Crystal record: Sc2Mn3Zn4 (Fmmm)

This crystal was derived from Sc2Cu3Zn4 (Fmmm) by replacing Cu by Mn.

Method
Structure relaxed by r2SCAN in our DFT code. Also run on that structure: the hybrid HSE06 (our DFT code). Relaxed separately: PBEsol (our DFT code) and the machine-learned potential PET-OMat-S.

Computing times, on virtual CPUs of a shared AMD EPYC server
Method | k-points | One run
r2SCAN (our DFT code) | 7×7×7 | 67 s on 1 CPU
r2SCAN (GPAW) | 7×7×7 | not given
PBEsol (our DFT code) | 7×7×7 | 35 s on 1 CPU
r2SCAN (our DFT code, second run) | 7×7×7 | 40 s on 1 CPU
HSE06 (our DFT code) | 7×7×7 | 59 s on 8 CPUs
HSE12s (our DFT code) | 7×7×7 | 50 s on 8 CPUs
PET-OMat-S | n/a | under 1 s on 1 CPU
One run is the wall time to compute the 9-atom cell from scratch, at fixed geometry with those k-points, plus any analysis of its bands, orbitals and charges, which differs between methods.

The properties listed below are for a state with no moment on Mn. The formation energy's elemental references include antiferromagnetic fcc Mn. HSE06 tends to make a metal's bands too wide and its moments too large, so a GGA is often nearer to measurement. The density of states is a broadened average over interpolated bands, and can be 20% or more from the value at the Fermi level itself.

Structure
The crystal is orthorhombic (Fmmm). Its primitive cell in fractional coordinates:
a, b, c = 7.7, 6.887, 4.812 Å; α, β, γ = 80.19°, 61.8°, 38.01°
Sc 0.3831 0.3831 0.6169
Sc 0.6169 0.6169 0.3831
Mn 0 0 0
Mn 0 0 0.5
Mn 0.5 0.5 0
Zn 0.3326 0.0078 0.9922
Zn 0.6674 0.9922 0.0078
Zn 0.0078 0.3326 0.6674
Zn 0.9922 0.6674 0.3326

Properties
Formation energy (eV/atom): r2SCAN gives −0.062, PBEsol gives −0.203, PET-OMat-S gives −0.207
Volume per atom (Å³): r2SCAN gives 14.28, PBEsol gives 14.01, PET-OMat-S gives 14.76
Density of states at E_F (states/eV per atom): r2SCAN gives 0.53, HSE06 gives 0.37, PBEsol gives 0.62
Highest phonon at Γ (cm⁻¹): PBEsol gives 297, PET-OMat-S gives 270

It has no band gap in r2SCAN. It has none in HSE06 or HSE12s either.

Stability
At 0 K, PBEsol finds it unstable against strain.